Relaxed structures: Mo3Pt

The amount of Ir in Mo3Pt was varied, by putting it in place of one Pt atom in cells of 32 and 16 atoms. In each cell the atoms and the lattice relaxed.

Mo3Pt (Pm-3n), relaxed in SOGGA (VASP):
{"group": "Pm-3n", "cell": {"a": 4.944}, "sites": [["Mo", "6c", 0, 0.5, 0.25], ["Pt", "2a", 0, 0, 0]]}

Mo3Pt (Pm-3n), relaxed in WC (GPAW):
{"group": "Pm-3n", "cell": {"a": 4.967}, "sites": [["Mo", "6c", 0, 0.5, 0.25], ["Pt", "2a", 0, 0, 0]]}

Ir substituting for Pt in Mo3Pt (Pm-3n), 12.5% Ir, relaxed in r2SCAN (our DFT code):
{"group": "Im-3", "cell": {"a": 9.965}, "sites": [["Ir", "2a", 0, 0, 0], ["Mo", "24g", 0, 0.1245, 0.2493], ["Mo", "24g", 0, 0.3749, 0.2497], ["Pt", "6b", 0, 0, 0.5], ["Pt", "8c", 0.25, 0.25, 0.25]]}

Ir substituting for Pt in Mo3Pt (Pm-3n), 12.5% Ir, relaxed in PBEsol (our DFT code):
{"group": "Im-3", "cell": {"a": 9.909}, "sites": [["Ir", "2a", 0, 0, 0], ["Mo", "24g", 0, 0.1246, 0.2492], ["Mo", "24g", 0, 0.3749, 0.2498], ["Pt", "6b", 0, 0, 0.5], ["Pt", "8c", 0.25, 0.25, 0.25]]}

Ir substituting for Pt in Mo3Pt (Pm-3n), 12.5% Ir, relaxed in SOGGA (VASP):
{"group": "Im-3", "cell": {"a": 9.884}, "sites": [["Ir", "2a", 0, 0, 0], ["Mo", "24g", 0, 0.1247, 0.2493], ["Mo", "24g", 0, 0.3749, 0.2498], ["Pt", "6b", 0, 0, 0.5], ["Pt", "8c", 0.25, 0.25, 0.25]]}

Ir substituting for Pt in Mo3Pt (Pm-3n), 12.5% Ir, relaxed in r2SCAN+SOC (our DFT code):
{"group": "Im-3", "cell": {"a": 9.964}, "sites": [["Ir", "2a", 0, 0, 0], ["Mo", "24g", 0, 0.1246, 0.2493], ["Mo", "24g", 0, 0.3749, 0.2498], ["Pt", "6b", 0, 0, 0.5], ["Pt", "8c", 0.25, 0.25, 0.25]]}

Ir substituting for Pt in Mo3Pt (Pm-3n), 12.5% Ir, relaxed in HSE06 (our DFT code):
{"group": "Im-3", "cell": {"a": 9.912}, "sites": [["Ir", "2a", 0, 0, 0], ["Mo", "24g", 0, 0.1244, 0.2496], ["Mo", "24g", 0, 0.3749, 0.2496], ["Pt", "6b", 0, 0, 0.5], ["Pt", "8c", 0.25, 0.25, 0.25]]}

Ir substituting for Pt in Mo3Pt (Pm-3n), 25% Ir, relaxed in r2SCAN (our DFT code):
{"group": "Fm-3", "cell": {"a": 9.962}, "sites": [["Ir", "4a", 0, 0, 0], ["Mo", "48h", 0, 0.2495, 0.1243], ["Pt", "4b", 0, 0, 0.5], ["Pt", "8c", 0.25, 0.25, 0.25]]}

Ir substituting for Pt in Mo3Pt (Pm-3n), 25% Ir, relaxed in PBEsol (our DFT code):
{"group": "Fm-3", "cell": {"a": 9.905}, "sites": [["Ir", "4a", 0, 0, 0], ["Mo", "48h", 0, 0.2495, 0.1245], ["Pt", "4b", 0, 0, 0.5], ["Pt", "8c", 0.25, 0.25, 0.25]]}

Ir substituting for Pt in Mo3Pt (Pm-3n), 25% Ir, relaxed in SOGGA (VASP):
{"group": "Fm-3", "cell": {"a": 9.881}, "sites": [["Ir", "4a", 0, 0, 0], ["Mo", "48h", 0, 0.2495, 0.1245], ["Pt", "4b", 0, 0, 0.5], ["Pt", "8c", 0.25, 0.25, 0.25]]}

Ir substituting for Pt in Mo3Pt (Pm-3n), 25% Ir, relaxed in WC (GPAW):
{"group": "Fm-3", "cell": {"a": 9.926}, "sites": [["Ir", "4a", 0, 0, 0], ["Mo", "48h", 0, 0.2494, 0.1245], ["Pt", "4b", 0, 0, 0.5], ["Pt", "8c", 0.25, 0.25, 0.25]]}

Ir substituting for Pt in Mo3Pt (Pm-3n), 25% Ir, relaxed in r2SCAN+SOC (our DFT code):
{"group": "Fm-3", "cell": {"a": 9.961}, "sites": [["Ir", "4a", 0, 0, 0], ["Mo", "48h", 0, 0.2495, 0.1244], ["Pt", "4b", 0, 0, 0.5], ["Pt", "8c", 0.25, 0.25, 0.25]]}

Ir substituting for Pt in Mo3Pt (Pm-3n), 25% Ir, relaxed in HSE06 (our DFT code):
{"group": "Fm-3", "cell": {"a": 9.909}, "sites": [["Ir", "4a", 0, 0, 0], ["Mo", "48h", 0, 0.2498, 0.1237], ["Pt", "4b", 0, 0, 0.5], ["Pt", "8c", 0.25, 0.25, 0.25]]}
